Relaxed structures: CdTe

Superlattices of CdTe and HgTe were built with (001) interfaces. Each has n planes of Cd and then n of Hg, and n was varied. Each stands free: its atoms and lattice relaxed, so the two kinds of layer share one in-plane lattice. The two pure crystals are given unstrained, in the same structure.

CdTe (Fm-3m), unstable to distortion according to a learned potential, relaxed in LDA (GPAW):
{"group": "Fm-3m", "cell": {"a": 5.917}, "sites": [["Cd", "4a", 0, 0, 0], ["Te", "4b", 0, 0, 0.5]]}

CdHgTe2 (P4/mmm), 1 + 1 superlattice, unstable to distortion according to a learned potential, relaxed in r2SCAN (VASP):
{"group": "P4/mmm", "cell": {"a": 4.301, "c": 6.11}, "sites": [["Cd", "1d", 0.5, 0.5, 0.5], ["Hg", "1a", 0, 0, 0], ["Te", "1b", 0, 0, 0.5], ["Te", "1c", 0.5, 0.5, 0]]}

CdHgTe2 (P4/mmm), 1 + 1 superlattice, unstable to distortion according to a learned potential, relaxed in PBEsol (VASP):
{"group": "P4/mmm", "cell": {"a": 4.248, "c": 6.006}, "sites": [["Cd", "1d", 0.5, 0.5, 0.5], ["Hg", "1a", 0, 0, 0], ["Te", "1b", 0, 0, 0.5], ["Te", "1c", 0.5, 0.5, 0]]}

CdHgTe2 (P4/mmm), 1 + 1 superlattice, unstable to distortion according to a learned potential, relaxed in LDA (GPAW):
{"group": "P4/mmm", "cell": {"a": 4.193, "c": 5.928}, "sites": [["Cd", "1d", 0.5, 0.5, 0.5], ["Hg", "1a", 0, 0, 0], ["Te", "1b", 0, 0, 0.5], ["Te", "1c", 0.5, 0.5, 0]]}

CdHgTe2 (P4/mmm), 1 + 1 superlattice, unstable to distortion according to a learned potential, relaxed in AM05 (SIESTA):
{"group": "P4/mmm", "cell": {"a": 4.254, "c": 6.036}, "sites": [["Cd", "1d", 0.5, 0.5, 0.5], ["Hg", "1a", 0, 0, 0], ["Te", "1b", 0, 0, 0.5], ["Te", "1c", 0.5, 0.5, 0]]}

CdHgTe2 (P4/nmm), 2 + 2 superlattice, unstable to distortion according to a learned potential, relaxed in r2SCAN (VASP):
{"group": "P4/nmm", "origin": 2, "cell": {"a": 4.259, "c": 12.564}, "sites": [["Cd", "2c", 0.25, 0.25, 0.6243], ["Hg", "2c", 0.25, 0.25, 0.1268], ["Te", "2c", 0.25, 0.25, 0.3841], ["Te", "2c", 0.25, 0.25, 0.8661]]}

CdHgTe2 (P4/nmm), 2 + 2 superlattice, unstable to distortion according to a learned potential, relaxed in PBEsol (VASP):
{"group": "P4/nmm", "origin": 2, "cell": {"a": 4.222, "c": 12.211}, "sites": [["Cd", "2c", 0.25, 0.25, 0.6248], ["Hg", "2c", 0.25, 0.25, 0.1255], ["Te", "2c", 0.25, 0.25, 0.3818], ["Te", "2c", 0.25, 0.25, 0.8685]]}

CdHgTe2 (P4/nmm), 2 + 2 superlattice, unstable to distortion according to a learned potential, relaxed in AM05 (SIESTA):
{"group": "P4/nmm", "origin": 2, "cell": {"a": 4.243, "c": 12.154}, "sites": [["Cd", "2c", 0.25, 0.25, 0.624], ["Hg", "2c", 0.25, 0.25, 0.1257], ["Te", "2c", 0.25, 0.25, 0.3779], ["Te", "2c", 0.25, 0.25, 0.8719]]}

CdHgTe2 (P4/mmm), 3 + 3 superlattice, unstable to distortion according to a learned potential, relaxed in r2SCAN (VASP):
{"group": "P4/mmm", "cell": {"a": 4.268, "c": 18.732}, "sites": [["Cd", "1b", 0, 0, 0.5], ["Cd", "2h", 0.5, 0.5, 0.3348], ["Hg", "1c", 0.5, 0.5, 0], ["Hg", "2g", 0, 0, 0.1659], ["Te", "1a", 0, 0, 0], ["Te", "1d", 0.5, 0.5, 0.5], ["Te", "2g", 0, 0, 0.3406], ["Te", "2h", 0.5, 0.5, 0.175]]}

CdHgTe2 (P4/mmm), 3 + 3 superlattice, unstable to distortion according to a learned potential, relaxed in PBEsol (VASP):
{"group": "P4/mmm", "cell": {"a": 4.23, "c": 18.211}, "sites": [["Cd", "1b", 0, 0, 0.5], ["Cd", "2h", 0.5, 0.5, 0.3344], ["Hg", "1c", 0.5, 0.5, 0], ["Hg", "2g", 0, 0, 0.1667], ["Te", "1a", 0, 0, 0], ["Te", "1d", 0.5, 0.5, 0.5], ["Te", "2g", 0, 0, 0.3371], ["Te", "2h", 0.5, 0.5, 0.1712]]}

CdHgTe2 (P4/mmm), 3 + 3 superlattice, unstable to distortion according to a learned potential, relaxed in AM05 (SIESTA):
{"group": "P4/mmm", "cell": {"a": 4.249, "c": 18.159}, "sites": [["Cd", "1b", 0, 0, 0.5], ["Cd", "2h", 0.5, 0.5, 0.3342], ["Hg", "1c", 0.5, 0.5, 0], ["Hg", "2g", 0, 0, 0.1667], ["Te", "1a", 0, 0, 0], ["Te", "1d", 0.5, 0.5, 0.5], ["Te", "2g", 0, 0, 0.3348], ["Te", "2h", 0.5, 0.5, 0.1685]]}

CdHgTe2 (P4/nmm), 4 + 4 superlattice, unstable to distortion according to a learned potential, relaxed in r2SCAN (VASP):
{"group": "P4/nmm", "origin": 2, "cell": {"a": 4.278, "c": 24.866}, "sites": [["Cd", "2c", 0.25, 0.25, 0.4381], ["Cd", "2c", 0.25, 0.25, 0.6858], ["Hg", "2c", 0.25, 0.25, 0.1873], ["Hg", "2c", 0.25, 0.25, 0.9386], ["Te", "2c", 0.25, 0.25, 0.0644], ["Te", "2c", 0.25, 0.25, 0.3185], ["Te", "2c", 0.25, 0.25, 0.5607], ["Te", "2c", 0.25, 0.25, 0.8063]]}

CdHgTe2 (P4/nmm), 4 + 4 superlattice, unstable to distortion according to a learned potential, relaxed in PBEsol (VASP):
{"group": "P4/nmm", "origin": 2, "cell": {"a": 4.257, "c": 23.996}, "sites": [["Cd", "2c", 0.25, 0.25, 0.4381], ["Cd", "2c", 0.25, 0.25, 0.6863], ["Hg", "2c", 0.25, 0.25, 0.1884], ["Hg", "2c", 0.25, 0.25, 0.9375], ["Te", "2c", 0.25, 0.25, 0.0632], ["Te", "2c", 0.25, 0.25, 0.3148], ["Te", "2c", 0.25, 0.25, 0.5622], ["Te", "2c", 0.25, 0.25, 0.8098]]}

CdHgTe2 (P4/nmm), 4 + 4 superlattice, unstable to distortion according to a learned potential, relaxed in AM05 (SIESTA):
{"group": "P4/nmm", "origin": 2, "cell": {"a": 4.264, "c": 24.07}, "sites": [["Cd", "2c", 0.25, 0.25, 0.4373], ["Cd", "2c", 0.25, 0.25, 0.6871], ["Hg", "2c", 0.25, 0.25, 0.1878], ["Hg", "2c", 0.25, 0.25, 0.9377], ["Te", "2c", 0.25, 0.25, 0.0626], ["Te", "2c", 0.25, 0.25, 0.3131], ["Te", "2c", 0.25, 0.25, 0.5624], ["Te", "2c", 0.25, 0.25, 0.8118]]}

HgTe (Fm-3m), unstable to distortion according to a learned potential, relaxed in LDA (GPAW):
{"group": "Fm-3m", "cell": {"a": 5.942}, "sites": [["Hg", "4a", 0, 0, 0], ["Te", "4b", 0, 0, 0.5]]}

HgTe (Fm-3m), unstable to distortion according to a learned potential, relaxed in AM05 (SIESTA):
{"group": "Fm-3m", "cell": {"a": 6.019}, "sites": [["Hg", "4a", 0, 0, 0], ["Te", "4b", 0, 0, 0.5]]}
